Crystal record: CrNbO4 (Imm2)

CrNbO4 was modelled from VNbO4 (Pmn21; itself made from VO2 by substitution) by replacing V by Cr.

We optimised the atoms and lattice with plane-wave PBE in VASP, keeping the symmetry. For comparison we relaxed it with the machine-learned potential SevenNet-0.

Computing times, on virtual CPUs of a shared server
Method | k-points | One run
PBE (VASP) | 10×10×10 | 3.8 min on 8 CPUs
SevenNet-0 | n/a | under 1 s on 1 CPU
One run is the wall time to compute the 6-atom cell from scratch, at fixed geometry with those k-points, plus any analysis of its bands, orbitals and charges, which differs between methods.

A machine-learned potential finds that this structure, once disturbed, distorts and gains at least 6 meV per atom. In PBE, the conduction edge lies off the points of symmetry and was only roughly located, which at times puts the electron mass 10% or more off. Bulk CrNbO4 was computed with parallel spins. At its relaxed geometry under PBE, one antiparallel start ends within 15 meV per magnetic atom, so the true order is left open.

{"space_group": "Imm2 (No. 44)", "abc_angstrom": [3.889, 5.807, 9.468], "angles": [90, 90, 90], "sites": [["O", "2b", 0.5, 0, 0.4166], ["O", "4d", 0, 0.2602, 0.2571], ["O", "2a", 0, 0, 0.5794], ["Cr", "2b", 0, 0.5, 0.1248], ["Nb", "2a", 0, 0, 0.3649]]}

Property | Method and value
Band gap (eV) | PBE gives 0.51
Formation energy (eV/atom) | PBE gives −2.289
Spin moment per atom (μB) | PBE gives 0.50
Volume per atom (Å³) | PBE gives 17.82, SevenNet-0 gives 18.65
Harmonic-mean electron mass (m_e) | PBE gives 1.621

In PBE the valence edge is mainly Cr d and O p; the conduction edge is mainly Cr d. Local-orbital PBEsol in the program SIESTA disagrees on the harmonic-mean electron mass, giving 1.173 m_e.

A sample of this composition has been made, with a cell that fits P42/mnm (quoted by Hiroi, 2015).

At 0 K, SevenNet-0 finds almost no stiffness against one strain.